Relaxed structures: Hg5Se3Te2

Films of Hg5Se3Te2 were cut with (010) or (100) faces. Each has the bulk's composition, and bare surfaces. Indices refer to the conventional cell of the ordered crystal (Imm2). On the cubic axes of the simpler crystal in which Se and Te aren't told apart, (010) is of the type {110} and (100) is of the type {110}. The in-plane lattice was held at the bulk's, and all atoms relaxed.

Hg5Se3Te2 (Imm2), relaxed in r2SCAN+D4:
{"group": "Imm2", "cell": {"a": 4.476, "b": 22.345, "c": 6.283}, "sites": [["Hg", "2b", 0, 0.5, 0.0031], ["Hg", "4d", 0, 0.0969, 0.0161], ["Hg", "4d", 0, 0.292, 0.9819], ["Se", "2a", 0, 0, 0.2598], ["Se", "4d", 0, 0.1993, 0.2476], ["Te", "4d", 0, 0.3956, 0.248]]}

The (010) surface of Hg5Se3Te2 (Imm2), 11.1 Å film, relaxed in r2SCAN:
10
Lattice="6.3116 0 0 0 4.4943 0 0 0 22.1892" pbc="T T F"
Se 4.698 2.247 6.429
Hg 5.888 0 7.044
Te 1.706 0 8.823
Hg 3.426 2.247 8.766
Hg 0.033 0 11.095
Se 4.823 2.247 11.095
Te 1.706 0 13.366
Hg 3.426 2.247 13.423
Hg 5.888 0 15.145
Se 4.698 2.247 15.76

The (010) surface of Hg5Se3Te2 (Imm2), 11.1 Å film, relaxed in PBEsol:
10
Lattice="6.257 0 0 0 4.4563 0 0 0 22.1892" pbc="T T F"
Se 4.662 2.228 6.466
Hg 5.847 0 7.082
Hg 3.391 2.228 8.781
Te 1.695 0 8.855
Hg 0.014 0 11.095
Se 4.775 2.228 11.095
Te 1.695 0 13.334
Hg 3.391 2.228 13.408
Hg 5.847 0 15.107
Se 4.662 2.228 15.723

The (010) surface of Hg5Se3Te2 (Imm2), 11.1 Å film, relaxed in r2SCAN+D4:
10
Lattice="6.2828 0 0 0 4.4758 0 0 0 22.1892" pbc="T T F"
Se 4.667 2.238 6.429
Hg 5.862 0 7.053
Te 1.698 0 8.83
Hg 3.417 2.238 8.773
Hg 0.037 0 11.095
Se 4.802 2.238 11.095
Te 1.698 0 13.359
Hg 3.417 2.238 13.416
Hg 5.862 0 15.137
Se 4.667 2.238 15.76

The (100) surface of Hg5Se3Te2 (Imm2), 8.9 Å film, relaxed in r2SCAN:
40
Lattice="6.3116 0 0 0 22.4369 0 0 0 19.6845" pbc="T T F"
Te 4.582 2.336 6.043
Te 4.582 20.101 6.043
Se 4.55 6.781 6.345
Se 4.55 15.656 6.345
Se 4.6 11.218 6.363
Hg 3.406 0 7.033
Hg 3.365 4.585 7.192
Hg 3.365 17.852 7.192
Hg 3.474 9.021 7.261
Hg 3.474 13.415 7.261
Hg 0.123 2.2 8.087
Hg 0.123 20.237 8.087
Hg 0.027 6.57 8.207
Hg 0.027 15.866 8.207
Hg 0.019 11.218 8.314
Se 1.458 0 8.788
Se 1.407 4.434 8.897
Se 1.407 18.003 8.897
Te 1.398 8.901 9.059
Te 1.398 13.536 9.059
Te 4.553 2.318 10.626
Te 4.553 20.119 10.626
Se 4.563 6.784 10.787
Se 4.563 15.653 10.787
Se 4.614 11.218 10.897
Hg 3.174 0 11.37
Hg 3.183 4.648 11.478
Hg 3.183 17.789 11.478
Hg 3.279 9.019 11.598
Hg 3.279 13.418 11.598
Hg 0.318 2.197 12.424
Hg 0.318 20.24 12.424
Hg 0.209 6.633 12.493
Hg 0.209 15.804 12.493
Hg 0.251 11.218 12.651
Se 1.444 0 13.321
Se 1.394 4.438 13.339
Se 1.394 17.999 13.339
Te 1.426 8.882 13.642
Te 1.426 13.555 13.642

The (100) surface of Hg5Se3Te2 (Imm2), 8.9 Å film, relaxed in PBEsol:
40
Lattice="6.257 0 0 0 22.2376 0 0 0 19.6845" pbc="T T F"
Te 4.579 2.318 6.091
Te 4.579 19.92 6.091
Se 4.552 6.712 6.385
Se 4.608 11.119 6.408
Se 4.552 15.526 6.385
Hg 3.395 0 7.037
Hg 3.344 4.545 7.197
Hg 3.462 8.936 7.238
Hg 3.462 13.302 7.238
Hg 3.344 17.693 7.197
Hg 0.055 2.188 8.231
Hg 0.055 20.05 8.231
Hg 6.212 6.519 8.363
Hg 6.212 15.718 8.363
Hg 6.178 11.119 8.487
Se 1.461 0 8.787
Se 1.416 4.402 8.916
Se 1.416 17.836 8.916
Te 1.409 8.83 9.046
Te 1.409 13.408 9.046
Te 4.538 2.289 10.639
Te 4.538 19.949 10.639
Se 4.545 6.717 10.768
Se 4.545 15.521 10.768
Se 4.59 11.119 10.897
Hg 3.049 0 11.198
Hg 3.084 4.599 11.321
Hg 3.084 17.638 11.321
Hg 3.183 8.931 11.454
Hg 3.183 13.307 11.454
Hg 0.333 2.183 12.446
Hg 0.333 20.054 12.446
Hg 0.215 6.574 12.487
Hg 0.215 15.663 12.487
Hg 0.267 11.119 12.648
Se 1.479 0 13.276
Se 1.423 4.407 13.299
Se 1.423 17.831 13.299
Te 1.45 8.801 13.593
Te 1.45 13.437 13.593

The (100) surface of Hg5Se3Te2 (Imm2), 8.9 Å film, relaxed in r2SCAN+D4:
40
Lattice="6.2828 0 0 0 22.3461 0 0 0 19.6845" pbc="T T F"
Te 4.568 2.327 6.055
Te 4.568 20.019 6.055
Se 4.533 6.75 6.346
Se 4.533 15.596 6.346
Se 4.583 11.173 6.356
Hg 3.394 0 7.059
Hg 3.349 4.567 7.213
Hg 3.349 17.779 7.213
Hg 3.458 8.986 7.267
Hg 3.458 13.361 7.267
Hg 0.118 2.187 8.11
Hg 0.118 20.159 8.11
Hg 0.019 6.538 8.221
Hg 0.019 15.808 8.221
Hg 0.012 11.173 8.318
Se 1.456 0 8.818
Se 1.403 4.415 8.923
Se 1.403 17.931 8.923
Te 1.391 8.864 9.066
Te 1.391 13.482 9.066
Te 4.533 2.309 10.618
Te 4.533 20.037 10.618
Se 4.544 6.758 10.761
Se 4.544 15.588 10.761
Se 4.598 11.173 10.866
Hg 3.154 0 11.367
Hg 3.16 4.635 11.463
Hg 3.16 17.711 11.463
Hg 3.259 8.986 11.574
Hg 3.259 13.36 11.574
Hg 0.317 2.187 12.417
Hg 0.317 20.159 12.417
Hg 0.207 6.606 12.471
Hg 0.207 15.74 12.471
Hg 0.253 11.173 12.625
Se 1.441 0 13.329
Se 1.392 4.423 13.338
Se 1.392 17.924 13.338
Te 1.426 8.846 13.629
Te 1.426 13.5 13.629
